Relaxed structures: Nb4N3

Biaxial strain was applied to Nb4N3 in the (110) plane. Positive strain is tensile. The atoms and the rest of the lattice relaxed, so that the only stress is the imposed one.

Nb4N3 (I4/mmm), relaxed in PBE (VASP):
{"group": "I4/mmm", "cell": {"a": 4.4, "c": 8.651}, "sites": [["N", "2a", 0, 0, 0], ["N", "4d", 0, 0.5, 0.25], ["Nb", "4c", 0, 0.5, 0], ["Nb", "4e", 0, 0, 0.2542]]}

Nb4N3 (I4/mmm), relaxed in SCAN (VASP):
{"group": "I4/mmm", "cell": {"a": 4.387, "c": 8.594}, "sites": [["N", "2a", 0, 0, 0], ["N", "4d", 0, 0.5, 0.25], ["Nb", "4c", 0, 0.5, 0], ["Nb", "4e", 0, 0, 0.2601]]}

Nb4N3 (I4/mmm), -1.5% biaxial strain in the (110) plane, relaxed in PBE (VASP):
{"group": "Fmmm", "cell": {"a": 6.129, "b": 6.297, "c": 8.521}, "sites": [["N", "4a", 0, 0, 0], ["N", "8f", 0.25, 0.25, 0.25], ["Nb", "8e", 0.25, 0.25, 0], ["Nb", "8i", 0, 0, 0.2557]]}

Nb4N3 (I4/mmm), -0.75% biaxial strain in the (110) plane, relaxed in PBE (VASP):
{"group": "Fmmm", "cell": {"a": 6.176, "b": 6.259, "c": 8.586}, "sites": [["N", "4a", 0, 0, 0], ["N", "8f", 0.25, 0.25, 0.25], ["Nb", "8e", 0.25, 0.25, 0], ["Nb", "8i", 0, 0, 0.255]]}

Nb4N3 (I4/mmm), +0.75% biaxial strain in the (110) plane, relaxed in PBE (VASP):
{"group": "Fmmm", "cell": {"a": 6.187, "b": 6.269, "c": 8.716}, "sites": [["N", "4a", 0, 0, 0], ["N", "8f", 0.25, 0.25, 0.25], ["Nb", "8e", 0.25, 0.25, 0], ["Nb", "8i", 0, 0, 0.2532]]}

Nb4N3 (I4/mmm), +1.5% biaxial strain in the (110) plane, relaxed in PBE (VASP):
{"group": "Fmmm", "cell": {"a": 6.151, "b": 6.316, "c": 8.781}, "sites": [["N", "4a", 0, 0, 0], ["N", "8f", 0.25, 0.25, 0.25], ["Nb", "8e", 0.25, 0.25, 0], ["Nb", "8i", 0, 0, 0.2521]]}

Nb4N3 (I4/mmm), +1.5% biaxial strain in the (110) plane, relaxed in SCAN (VASP):
{"group": "Fmmm", "cell": {"a": 6.136, "b": 6.297, "c": 8.723}, "sites": [["N", "4a", 0, 0, 0], ["N", "8f", 0.25, 0.25, 0.25], ["Nb", "8e", 0.25, 0.25, 0], ["Nb", "8i", 0, 0, 0.2588]]}

Nb4N3 (I4/mmm), +1.5% biaxial strain in the (110) plane, other dimensions held, relaxed in PBE (VASP):
{"group": "Fmmm", "cell": {"a": 6.222, "b": 6.316, "c": 8.781}, "sites": [["N", "4a", 0, 0, 0], ["N", "8f", 0.25, 0.25, 0.25], ["Nb", "8e", 0.25, 0.25, 0], ["Nb", "8i", 0, 0, 0.2522]]}
